Relaxed structures: Sc4CS3

In Sc4CS3, a fraction x of the Sc atoms was replaced by Lu. Every composition used one cell of 8 atoms with 4 of these sites, and the atoms and the lattice relaxed.

Sc4CS3 (Cmmm), relaxed in r2SCAN (VASP):
{"group": "Cmmm", "cell": {"a": 7.301, "b": 10.219, "c": 3.561}, "sites": [["C", "2c", 0, 0.5, 0.5], ["S", "2d", 0, 0, 0.5], ["S", "4e", 0.25, 0.25, 0], ["Sc", "4g", 0.2155, 0.5, 0], ["Sc", "4j", 0, 0.2731, 0.5]]}

LuSc3CS3 (Amm2), relaxed in PBEsol (VASP):
{"group": "Amm2", "cell": {"a": 3.552, "b": 10.22, "c": 7.275}, "sites": [["C", "2b", 0.5, 0, 0.5028], ["Lu", "2a", 0, 0, 0.2771], ["S", "2b", 0.5, 0, 0.9932], ["S", "4d", 0, 0.2461, 0.7527], ["Sc", "2a", 0, 0, 0.7151], ["Sc", "4e", 0.5, 0.2271, 0.5032]]}

Lu2Sc2CS3 (Cmmm), relaxed in PBEsol (VASP):
{"group": "Cmmm", "cell": {"a": 7.403, "b": 10.243, "c": 3.597}, "sites": [["C", "2c", 0, 0.5, 0.5], ["Lu", "4j", 0, 0.268, 0.5], ["S", "2d", 0, 0, 0.5], ["S", "4e", 0.25, 0.25, 0], ["Sc", "4g", 0.2123, 0.5, 0]]}

Lu3ScCS3 (Amm2), relaxed in PBEsol (VASP):
{"group": "Amm2", "cell": {"a": 3.624, "b": 10.354, "c": 7.444}, "sites": [["C", "2b", 0.5, 0, 0.4978], ["Lu", "2a", 0, 0, 0.7197], ["Lu", "4e", 0.5, 0.2312, 0.497], ["S", "2b", 0.5, 0, 0.0051], ["S", "4d", 0, 0.246, 0.2473], ["Sc", "2a", 0, 0, 0.2887]]}

Lu4CS3 (Cmmm), relaxed in PBEsol (VASP):
{"group": "Cmmm", "cell": {"a": 7.489, "b": 10.471, "c": 3.651}, "sites": [["C", "2c", 0, 0.5, 0.5], ["Lu", "4g", 0.2184, 0.5, 0], ["Lu", "4j", 0, 0.2694, 0.5], ["S", "2d", 0, 0, 0.5], ["S", "4e", 0.25, 0.25, 0]]}
